Relaxed structures: Sr3MoO6

In Sr3MoO6, every O atom was replaced by S or Se. Each began in the structure of Sr3MoO6, and the atoms and the lattice relaxed within its symmetry.

Sr3MoO6 (C2/m), unstable to distortion according to a learned potential, relaxed in r2SCAN (VASP):
{"group": "C2/m", "cell": {"a": 10.09, "b": 5.898, "c": 5.994, "beta": 123.46}, "sites": [["Mo", "2d", 0, 0.5, 0.5], ["O", "4i", 0.2119, 0.5, 0.8202], ["O", "8j", 0.0638, 0.2711, 0.348], ["Sr", "2a", 0, 0, 0], ["Sr", "4i", 0.2442, 0, 0.7229]]}

Sr3MoO6 (C2/m), unstable to distortion according to a learned potential, relaxed in PBEsol (VASP):
{"group": "C2/m", "cell": {"a": 10.022, "b": 5.867, "c": 5.957, "beta": 123.32}, "sites": [["Mo", "2d", 0, 0.5, 0.5], ["O", "4i", 0.2118, 0.5, 0.8225], ["O", "8j", 0.0655, 0.2703, 0.3489], ["Sr", "2a", 0, 0, 0], ["Sr", "4i", 0.2443, 0, 0.7213]]}

Sr3MoO6 (C2/m), unstable to distortion according to a learned potential, relaxed in LDA (SIESTA):
{"group": "C2/m", "cell": {"a": 9.886, "b": 5.765, "c": 5.922, "beta": 123.08}, "sites": [["Mo", "2d", 0, 0.5, 0.5], ["O", "4i", 0.2128, 0.5, 0.823], ["O", "8j", 0.0667, 0.2678, 0.3493], ["Sr", "2a", 0, 0, 0], ["Sr", "4i", 0.2431, 0, 0.7223]]}

Sr3MoS6 (C2/m), unstable to distortion according to a learned potential, relaxed in r2SCAN (VASP):
{"group": "C2/m", "cell": {"a": 11.882, "b": 7.033, "c": 7.256, "beta": 122.17}, "sites": [["Mo", "2d", 0, 0.5, 0.5], ["S", "4i", 0.2167, 0.5, 0.8308], ["S", "8j", 0.0695, 0.2622, 0.3465], ["Sr", "2a", 0, 0, 0], ["Sr", "4i", 0.2399, 0, 0.7179]]}

Sr3MoS6 (C2/m), unstable to distortion according to a learned potential, relaxed in LDA (SIESTA) (doubtful: it relaxed to a cell whose proportions differ from the given one's by over 8%):
{"group": "C2/m", "cell": {"a": 11.36, "b": 6.409, "c": 7.435, "beta": 120.73}, "sites": [["Mo", "2d", 0, 0.5, 0.5], ["S", "4i", 0.2155, 0.5, 0.8244], ["S", "8j", 0.0787, 0.2496, 0.3543], ["Sr", "2a", 0, 0, 0], ["Sr", "4i", 0.2236, 0, 0.7315]]}

Sr3MoSe6 (C2/m), relaxed in PBEsol (VASP):
{"group": "C2/m", "cell": {"a": 13.9, "b": 5.961, "c": 8.879, "beta": 129.53}, "sites": [["Mo", "2d", 0, 0.5, 0.5], ["Se", "4i", 0.2327, 0.5, 0.8266], ["Se", "8j", 0.0607, 0.2407, 0.3516], ["Sr", "2a", 0, 0, 0], ["Sr", "4i", 0.1834, 0, 0.7578]]}
